Relaxed structures: In3GaSe3S

In In3GaSe3S, one Ga atom in 4 was replaced by Si or Cd. All runs used one cell of 32 atoms, in which the atoms and the lattice relaxed.

Si substituting for Ga in In3GaSe3S (P3m1), 1 in 4, relaxed in PBE+D3(BJ) (VASP):
{"group": "P3m1", "cell": {"a": 7.878, "c": 16.236}, "sites": [["Ga", "3d", 0.5044, 0.0087, 0.0881], ["In", "1a", 0, 0, 0.9309], ["In", "1b", "1/3", "2/3", 0.4071], ["In", "1b", "1/3", "2/3", 0.5789], ["In", "3d", 0.3338, 0.1669, 0.4068], ["In", "3d", 0.334, 0.167, 0.5792], ["In", "3d", 0.5036, 0.0071, 0.9266], ["S", "1a", 0, 0, 0.3362], ["S", "3d", 0.0008, 0.5004, 0.3352], ["Se", "1a", 0, 0, 0.6611], ["Se", "1c", "2/3", "1/3", 0.1606], ["Se", "1c", "2/3", "1/3", 0.8389], ["Se", "3d", 0.0006, 0.5003, 0.6617], ["Se", "3d", 0.1598, 0.3195, 0.1529], ["Se", "3d", 0.1654, 0.3309, 0.8473], ["Si", "1a", 0, 0, 0.0927]]}

Cd substituting for Ga in In3GaSe3S (P3m1), 1 in 4, spin-polarized, relaxed in PBE+D3(BJ) (VASP):
{"group": "P3m1", "cell": {"a": 7.929, "c": 16.088}, "sites": [["Cd", "1a", 0, 0, 0.09], ["Ga", "3d", 0.0086, 0.5043, 0.0907], ["In", "1a", 0, 0, 0.919], ["In", "1b", "1/3", "2/3", 0.4059], ["In", "1b", "1/3", "2/3", 0.58], ["In", "3d", 0.003, 0.5015, 0.9269], ["In", "3d", 0.3335, 0.1667, 0.4063], ["In", "3d", 0.3338, 0.1669, 0.5802], ["S", "1a", 0, 0, 0.336], ["S", "3d", 0.5002, 0.0005, 0.3359], ["Se", "1a", 0, 0, 0.662], ["Se", "1c", "2/3", "1/3", 0.152], ["Se", "1c", "2/3", "1/3", 0.8464], ["Se", "3d", 0.0002, 0.5001, 0.6625], ["Se", "3d", 0.1694, 0.3388, 0.8407], ["Se", "3d", 0.1745, 0.3489, 0.1596]]}
